Relaxed structures: ScGaN2

In ScGaN2, one Sc atom in 7 was replaced by Ti, Y or Cd. All runs used one cell of 28 atoms, in which the atoms and the lattice relaxed.

Ti substituting for Sc in ScGaN2 (R-3m), 1 in 7, spin-polarized, relaxed in PBEsol (Quantum ESPRESSO):
{"group": "R-3", "cell": {"a": 8.162, "c": 14.783}, "sites": [["Ga", "3a", 0, 0, 0], ["Ga", "18f", 0.0499, 0.2372, 0.6662], ["N", "6c", 0, 0, 0.2538], ["N", "18f", 0.047, 0.2306, 0.4155], ["N", "18f", 0.0483, 0.2394, 0.9207], ["Sc", "18f", 0.0491, 0.2401, 0.1664], ["Ti", "3b", 0, 0, 0.5]]}

Y substituting for Sc in ScGaN2 (R-3m), 1 in 7, relaxed in PBEsol (Quantum ESPRESSO):
{"group": "R-3", "cell": {"a": 8.287, "c": 14.833}, "sites": [["Ga", "3b", 0, 0, 0.5], ["Ga", "18f", 0.0488, 0.8071, 0.168], ["N", "6c", 0, 0, 0.2466], ["N", "18f", 0.0464, 0.81, 0.4189], ["N", "18f", 0.0477, 0.8011, 0.9116], ["Sc", "18f", 0.0455, 0.8108, 0.6674], ["Y", "3a", 0, 0, 0]]}

Cd substituting for Sc in ScGaN2 (R-3m), 1 in 7, spin-polarized, relaxed in PBEsol (Quantum ESPRESSO):
{"group": "R-3", "cell": {"a": 8.224, "c": 14.912}, "sites": [["Cd", "3b", 0, 0, 0.5], ["Ga", "3a", 0, 0, 0], ["Ga", "18f", 0.0516, 0.2375, 0.6669], ["N", "6c", 0, 0, 0.2513], ["N", "18f", 0.0457, 0.2362, 0.9184], ["N", "18f", 0.0481, 0.2448, 0.4081], ["Sc", "18f", 0.0494, 0.24, 0.1669]]}
